Relaxed structures: TaSi2C3

Films of TaSi2C3 with (100) faces were cut to different thicknesses. Each has the bulk's composition, and bare surfaces. Indices refer to the conventional cell of the ordered crystal (I-4m2). The in-plane lattice was held at the bulk's, and all atoms relaxed.

The (100) surface of TaSi2C3 (I-4m2), 4.8 Å film, relaxed in r2SCAN (VASP):
18
Lattice="13.8749 0 0 0 3.1759 0 0 0 16.1689" pbc="T T F"
Ta 10.168 0 6.305
C 2.048 1.588 6.437
C 7.136 1.588 6.486
C 11.342 1.588 6.631
Si 1.322 0 6.838
Si 6.258 0 6.826
C 4.857 0 8.084
C 9.199 0 8.084
C 13.683 0 8.084
Ta 3.315 1.588 8.084
Si 8.116 1.588 8.084
Si 12.627 1.588 8.084
Si 1.322 0 9.331
Si 6.258 0 9.343
C 11.342 1.588 9.538
C 2.048 1.588 9.732
C 7.136 1.588 9.682
Ta 10.168 0 9.863

The (100) surface of TaSi2C3 (I-4m2), 4.8 Å film, relaxed in PBEsol (GPAW):
18
Lattice="13.8814 0 0 0 3.1685 0 0 0 16.1689" pbc="T T F"
Ta 10.143 0 6.291
C 2.068 1.584 6.436
C 7.163 1.584 6.474
C 11.322 1.584 6.625
Si 1.316 0 6.836
Si 6.272 0 6.822
C 4.859 0 8.084
C 9.223 0 8.084
C 13.678 0 8.084
Ta 3.329 1.584 8.084
Si 8.14 1.584 8.084
Si 12.606 1.584 8.084
Si 1.316 0 9.333
Si 6.272 0 9.347
C 11.322 1.584 9.543
C 2.068 1.584 9.733
C 7.163 1.584 9.695
Ta 10.143 0 9.878

The (100) surface of TaSi2C3 (I-4m2), 6.3 Å film, relaxed in r2SCAN (VASP):
24
Lattice="13.8749 0 0 0 3.1759 0 0 0 17.7533" pbc="T T F"
C 1.953 1.588 6.055
Si 1.275 0 6.526
Ta 9.858 0 6.741
C 7.523 1.588 6.692
Si 6.535 0 6.83
C 11.084 1.588 6.97
Ta 3.426 1.588 7.502
C 4.982 0 7.776
C 13.702 0 7.862
Si 12.616 1.588 8.12
C 9.108 0 8.607
Si 8.125 1.588 8.574
C 2.17 1.588 9.146
Si 1.187 0 9.179
Si 5.679 0 9.633
C 6.765 1.588 9.891
C 11.919 1.588 9.978
Ta 10.364 0 10.251
C 4.146 0 10.783
Si 13.473 1.588 10.923
Ta 2.92 1.588 11.012
C 0.586 0 11.061
Si 8.213 1.588 11.228
C 8.891 0 11.698

The (100) surface of TaSi2C3 (I-4m2), 6.3 Å film, relaxed in PBEsol (GPAW):
24
Lattice="13.8814 0 0 0 3.1685 0 0 0 17.7533" pbc="T T F"
C 1.995 1.584 6.075
Si 1.256 0 6.511
C 7.591 1.584 6.669
Si 6.574 0 6.798
Ta 9.806 0 6.767
C 11.048 1.584 7.001
Ta 3.473 1.584 7.524
C 4.997 0 7.747
C 13.688 0 7.85
Si 12.599 1.584 8.124
Si 8.1 1.584 8.57
C 9.101 0 8.654
C 2.16 1.584 9.1
Si 1.16 0 9.183
Si 5.658 0 9.629
C 6.748 1.584 9.903
C 11.938 1.584 10.007
Ta 10.414 0 10.229
C 4.107 0 10.753
Ta 2.866 1.584 10.986
Si 13.514 1.584 10.955
C 0.65 0 11.084
Si 8.197 1.584 11.242
C 8.936 0 11.678

The (100) surface of TaSi2C3 (I-4m2), 7.9 Å film, relaxed in r2SCAN (VASP):
30
Lattice="13.8749 0 0 0 3.1759 0 0 0 19.3377" pbc="T T F"
C 2.071 1.588 6.381
Ta 10.23 0 6.458
C 7.076 1.588 6.518
C 11.401 1.588 6.708
Si 1.381 0 6.842
Si 6.214 0 6.793
C 4.818 0 8.01
Ta 3.382 1.588 7.955
Si 12.749 1.588 8.04
C 13.812 0 8.074
Si 8.014 1.588 8.145
C 9.05 0 8.155
Si 1.07 0 9.669
Si 5.822 0 9.669
Ta 10.465 0 9.669
C 2.135 1.588 9.669
C 6.89 1.588 9.669
C 11.753 1.588 9.669
C 9.05 0 11.182
Si 8.014 1.588 11.193
C 4.818 0 11.328
C 13.812 0 11.264
Si 12.749 1.588 11.297
Ta 3.382 1.588 11.382
Si 1.381 0 12.496
Si 6.214 0 12.544
C 11.401 1.588 12.63
C 7.076 1.588 12.82
Ta 10.23 0 12.88
C 2.071 1.588 12.957

The (100) surface of TaSi2C3 (I-4m2), 7.9 Å film, relaxed in PBEsol (GPAW):
30
Lattice="13.8814 0 0 0 3.1685 0 0 0 19.3377" pbc="T T F"
C 2.106 1.584 6.395
Ta 10.162 0 6.459
C 7.138 1.584 6.493
C 11.347 1.584 6.719
Si 6.253 0 6.787
Si 1.395 0 6.856
C 4.832 0 7.99
Ta 3.4 1.584 7.978
Si 12.735 1.584 8.031
C 13.806 0 8.063
C 9.056 0 8.18
Si 8.022 1.584 8.163
Si 1.055 0 9.669
Si 5.818 0 9.669
Ta 10.477 0 9.669
C 2.133 1.584 9.669
C 6.881 1.584 9.669
C 11.761 1.584 9.669
C 9.056 0 11.158
Si 8.022 1.584 11.175
C 4.832 0 11.347
C 13.806 0 11.275
Si 12.735 1.584 11.307
Ta 3.4 1.584 11.36
Si 1.395 0 12.481
Si 6.253 0 12.55
C 11.347 1.584 12.619
C 7.138 1.584 12.845
Ta 10.162 0 12.879
C 2.106 1.584 12.943

The (100) surface of TaSi2C3 (I-4m2), 9.5 Å film, relaxed in r2SCAN (VASP):
36
Lattice="13.8749 0 0 0 3.1759 0 0 0 20.9222" pbc="T T F"
C 1.982 1.588 6.301
Ta 10.178 0 6.502
C 7.197 1.588 6.552
Si 1.356 0 6.828
Si 6.31 0 6.819
C 11.352 1.588 6.761
Ta 3.348 1.588 7.812
C 4.873 0 7.945
C 13.774 0 8.073
Si 12.708 1.588 8.081
C 9.063 0 8.233
Si 8.048 1.588 8.231
Si 1.075 0 9.592
Si 5.864 0 9.583
C 2.15 1.588 9.599
Ta 10.421 0 9.742
C 6.925 1.588 9.738
C 11.72 1.588 9.76
C 4.783 0 11.163
C 13.863 0 11.184
Ta 3.484 1.588 11.18
C 9.087 0 11.323
Si 8.013 1.588 11.33
Si 12.801 1.588 11.339
Si 1.11 0 12.691
C 2.125 1.588 12.689
Si 5.77 0 12.841
C 6.836 1.588 12.849
C 11.81 1.588 12.978
Ta 10.285 0 13.111
Si 8.293 1.588 14.094
Si 13.248 1.588 14.103
C 4.415 0 14.162
C 0.26 0 14.371
Ta 3.241 1.588 14.42
C 8.919 0 14.621

The (100) surface of TaSi2C3 (I-4m2), 9.5 Å film, relaxed in PBEsol (GPAW):
36
Lattice="13.8814 0 0 0 3.1685 0 0 0 20.9222" pbc="T T F"
C 2.019 1.584 6.234
Ta 9.942 0 6.56
C 7.416 1.584 6.618
Si 1.333 0 6.729
C 11.158 1.584 6.773
Si 6.449 0 6.858
Ta 3.403 1.584 7.749
C 4.921 0 7.913
C 13.716 0 7.953
Si 12.629 1.584 8.014
C 9.145 0 8.427
Si 8.133 1.584 8.394
C 2.112 1.584 9.445
Si 1.029 0 9.477
Si 5.879 0 9.597
C 11.734 1.584 9.743
C 6.932 1.584 9.817
Ta 10.453 0 9.959
Ta 3.513 1.584 10.964
C 13.873 0 11.105
C 4.794 0 11.179
Si 12.82 1.584 11.325
Si 7.97 1.584 11.445
C 9.052 0 11.477
Si 1.192 0 12.528
C 2.205 1.584 12.496
Si 5.688 0 12.908
C 6.775 1.584 12.969
C 11.862 1.584 13.009
Ta 10.344 0 13.173
C 4.218 0 14.149
Si 13.39 1.584 14.065
Si 8.273 1.584 14.193
C 0.476 0 14.304
Ta 3.001 1.584 14.362
C 8.959 0 14.688
